Relaxed structures: WMo3Te8

A uniaxial stress strained WMo3Te8 along [010]. Positive strain is tensile. Indices refer to the conventional cell of the ordered crystal (Imm2). On the hexagonal axes of the simpler crystal in which Mo and W aren't told apart, [010] is of the type <0001>. The atoms and the rest of the lattice relaxed, so that the only stress is the imposed one.

WMo3Te8 (Imm2), -2.4% uniaxial strain along [010], relaxed in rev-vdW-DF2 (VASP):
{"group": "Imm2", "cell": {"a": 3.543, "b": 27.461, "c": 6.137}, "sites": [["Mo", "2a", 0, 0, 0.3325], ["Mo", "4d", 0, 0.25, 0.6667], ["Te", "4d", 0, 0.0659, 0.666], ["Te", "4d", 0, 0.1842, 0.3333], ["Te", "4d", 0, 0.3158, 0.3335], ["Te", "4d", 0, 0.434, 0.6671], ["W", "2b", 0, 0.5, 0.3341]]}

WMo3Te8 (Imm2), -1.2% uniaxial strain along [010], relaxed in rev-vdW-DF2 (VASP):
{"group": "Imm2", "cell": {"a": 3.539, "b": 27.798, "c": 6.129}, "sites": [["Mo", "2a", 0, 0, 0.3325], ["Mo", "4d", 0, 0.25, 0.6667], ["Te", "4d", 0, 0.0653, 0.666], ["Te", "4d", 0, 0.1849, 0.3333], ["Te", "4d", 0, 0.3152, 0.3334], ["Te", "4d", 0, 0.4347, 0.6671], ["W", "2b", 0, 0.5, 0.3341]]}

WMo3Te8 (Imm2), +1.2% uniaxial strain along [010], relaxed in rev-vdW-DF2 (VASP):
{"group": "Imm2", "cell": {"a": 3.532, "b": 28.474, "c": 6.118}, "sites": [["Mo", "2a", 0, 0, 0.3326], ["Mo", "4d", 0, 0.25, 0.6667], ["Te", "4d", 0, 0.0639, 0.6661], ["Te", "4d", 0, 0.1862, 0.3333], ["Te", "4d", 0, 0.3139, 0.3334], ["Te", "4d", 0, 0.436, 0.6672], ["W", "2b", 0, 0.5, 0.3341]]}

WMo3Te8 (Imm2), +2.4% uniaxial strain along [010], relaxed in rev-vdW-DF2 (VASP):
{"group": "Imm2", "cell": {"a": 3.53, "b": 28.811, "c": 6.114}, "sites": [["Mo", "2a", 0, 0, 0.6674], ["Mo", "4d", 0, 0.25, 0.3333], ["Te", "4d", 0, 0.0633, 0.3339], ["Te", "4d", 0, 0.1868, 0.6667], ["Te", "4d", 0, 0.3132, 0.6666], ["Te", "4d", 0, 0.4366, 0.3328], ["W", "2b", 0, 0.5, 0.6659]]}

WMo3Te8 (Imm2), +2.4% uniaxial strain along [010], other dimensions held, relaxed in rev-vdW-DF2 (VASP):
{"group": "Imm2", "cell": {"a": 3.535, "b": 28.811, "c": 6.123}, "sites": [["Mo", "2a", 0, 0, 0.3326], ["Mo", "4d", 0, 0.25, 0.6667], ["Te", "4d", 0, 0.0632, 0.6661], ["Te", "4d", 0, 0.1869, 0.3333], ["Te", "4d", 0, 0.3131, 0.3334], ["Te", "4d", 0, 0.4367, 0.6672], ["W", "2b", 0, 0.5, 0.3341]]}
